Crystal record: MgSn3O4 (Amm2)

The starting structure is that of SnO (P4/nmm), with 1/4 of the Sn replaced by Mg in one ordered arrangement.

PBE+D3(BJ): plane-wave DFT (GPAW), gave the structure
HSE06@PBE: hybrid DFT (GPAW), at the PBE+D3(BJ) geometry
MACE-MPA-0+D3(BJ): machine-learned potential, relaxed for itself

Computing times, on virtual CPUs of a shared server
Method | k-points | One run
PBE+D3(BJ) (GPAW) | 7×5×5 | 2.5 min on 6 CPUs
LAK (VASP) | 7×5×5 | not given
HSE06@PBE (GPAW) | 4×3×3 | 4.9 min on 4 CPUs
MACE-MPA-0+D3(BJ) | n/a | under 1 s on 1 CPU
One run is the wall time to compute the 8-atom cell from scratch, at fixed geometry with those k-points, plus any analysis of its bands, orbitals and charges, which differs between methods.

The HSE06@PBE k-mesh misses a band edge, which was reached by a step of 0.61 eV along the PBE+D3(BJ) bands.

The crystal is orthorhombic, Amm2 (No. 38), with a = 3.895 Å, b = 7.511 Å, c = 9.396 Å. Its sites are O 4e (1/2, 0.240, 0.005), 2a (0, 0, 0.027), 2a (0, 0, 0.496); Mg 2b (1/2, 0, 0.553); Sn 2b (1/2, 0, 0.139), 4d (0, 0.261, 0.388). Mg has 4 O at 2.00 to 2.02 Å; Sn has 4 O at 2.20 to 2.24 Å.

At 0 K, local-orbital PBEsol+D3 in the program SIESTA finds no imaginary vibration at the zone centre.

Property | Method and value
Band gap (eV) | PBE+D3(BJ) gives 0.83, HSE06@PBE gives 1.46
Formation energy (eV/atom) | PBE+D3(BJ) gives −1.574, MACE-MPA-0+D3(BJ) gives −1.711
Volume per atom (Å³) | PBE+D3(BJ) gives 17.18, MACE-MPA-0+D3(BJ) gives 17.53
Bulk modulus (GPa) | MACE-MPA-0+D3(BJ) gives 43
Harmonic-mean electron mass (m_e) | PBE+D3(BJ) gives 0.313
Harmonic-mean hole mass (m_e) | PBE+D3(BJ) gives 0.85

In PBE+D3(BJ) the gap is indirect; the valence edge is mainly Sn s and O p.